Relaxed structures: TiNiSi2

Biaxial strain was applied to TiNiSi2 in the (001) plane. Positive strain is tensile. The atoms and the rest of the lattice relaxed, so that the only stress is the imposed one.

TiNiSi2 (P4/mmm), -2% biaxial strain in the (001) plane, relaxed in PBEsol (GPAW):
{"group": "P4/mmm", "cell": {"a": 3.701, "c": 3.56}, "sites": [["Ni", "1d", 0.5, 0.5, 0.5], ["Si", "2f", 0, 0.5, 0], ["Ti", "1b", 0, 0, 0.5]]}

TiNiSi2 (P4/mmm), -1% biaxial strain in the (001) plane, relaxed in PBEsol (GPAW):
{"group": "P4/mmm", "cell": {"a": 3.739, "c": 3.531}, "sites": [["Ni", "1d", 0.5, 0.5, 0.5], ["Si", "2f", 0, 0.5, 0], ["Ti", "1b", 0, 0, 0.5]]}

TiNiSi2 (P4/mmm), +1% biaxial strain in the (001) plane, relaxed in PBEsol (GPAW):
{"group": "P4/mmm", "cell": {"a": 3.814, "c": 3.471}, "sites": [["Ni", "1d", 0.5, 0.5, 0.5], ["Si", "2f", 0, 0.5, 0], ["Ti", "1b", 0, 0, 0.5]]}

TiNiSi2 (P4/mmm), +2% biaxial strain in the (001) plane, relaxed in PBEsol (GPAW):
{"group": "P4/mmm", "cell": {"a": 3.852, "c": 3.441}, "sites": [["Ni", "1d", 0.5, 0.5, 0.5], ["Si", "2f", 0, 0.5, 0], ["Ti", "1b", 0, 0, 0.5]]}

TiNiSi2 (P4/mmm), +2% biaxial strain in the (001) plane, other dimensions held, relaxed in PBEsol (GPAW):
{"group": "P4/mmm", "cell": {"a": 3.852, "c": 3.501}, "sites": [["Ni", "1d", 0.5, 0.5, 0.5], ["Si", "2f", 0, 0.5, 0], ["Ti", "1b", 0, 0, 0.5]]}
